Relaxed structures: MgHfPtZn

The Zn and Pt atoms of MgHfPtZn were arranged in different patterns on the sites that they share. All patterns used one cell of 16 atoms with 8 of these sites, and the atoms and the lattice relaxed.

MgHfPtZn (F-43m), relaxed in PBEsol:
{"group": "F-43m", "cell": {"a": 6.433}, "sites": [["Hf", "4b", 0, 0, 0.5], ["Mg", "4a", 0, 0, 0], ["Pt", "4d", 0.25, 0.25, 0.75], ["Zn", "4c", 0.25, 0.25, 0.25]]}

MgHfPtZn (P42/mmc), relaxed in r2SCAN:
{"group": "P4_2/mmc", "cell": {"a": 4.54, "c": 6.598}, "sites": [["Hf", "2d", 0, 0.5, 0.5], ["Mg", "2c", 0, 0.5, 0], ["Pt", "2f", 0.5, 0.5, 0.25], ["Zn", "2e", 0, 0, 0.25]]}

MgHfPtZn (P42/mmc), relaxed in PBEsol:
{"group": "P4_2/mmc", "cell": {"a": 4.528, "c": 6.541}, "sites": [["Hf", "2d", 0, 0.5, 0.5], ["Mg", "2c", 0, 0.5, 0], ["Pt", "2f", 0.5, 0.5, 0.25], ["Zn", "2e", 0, 0, 0.25]]}

MgHfPtZn (P-42m), relaxed in PBEsol:
{"group": "P-42m", "cell": {"a": 6.454, "c": 6.432}, "sites": [["Hf", "4n", 0.2501, 0.2501, 0.7458], ["Mg", "4n", 0.2499, 0.2499, 0.2478], ["Pt", "1c", 0, 0, 0.5], ["Pt", "1d", 0.5, 0.5, 0], ["Pt", "2f", 0, 0.5, 0.5], ["Zn", "1a", 0, 0, 0], ["Zn", "1b", 0.5, 0.5, 0.5], ["Zn", "2e", 0, 0.5, 0]]}

MgHfPtZn (P4/nmm), relaxed in r2SCAN:
{"group": "P4/nmm", "origin": 2, "cell": {"a": 4.639, "c": 6.375}, "sites": [["Hf", "2c", 0.25, 0.25, 0.7358], ["Mg", "2c", 0.25, 0.25, 0.2446], ["Pt", "2b", 0.25, 0.75, 0.5], ["Zn", "2a", 0.25, 0.75, 0]]}

MgHfPtZn (P4/nmm), relaxed in PBEsol:
{"group": "P4/nmm", "origin": 2, "cell": {"a": 4.619, "c": 6.334}, "sites": [["Hf", "2c", 0.25, 0.25, 0.7367], ["Mg", "2c", 0.25, 0.25, 0.2449], ["Pt", "2b", 0.25, 0.75, 0.5], ["Zn", "2a", 0.25, 0.75, 0]]}
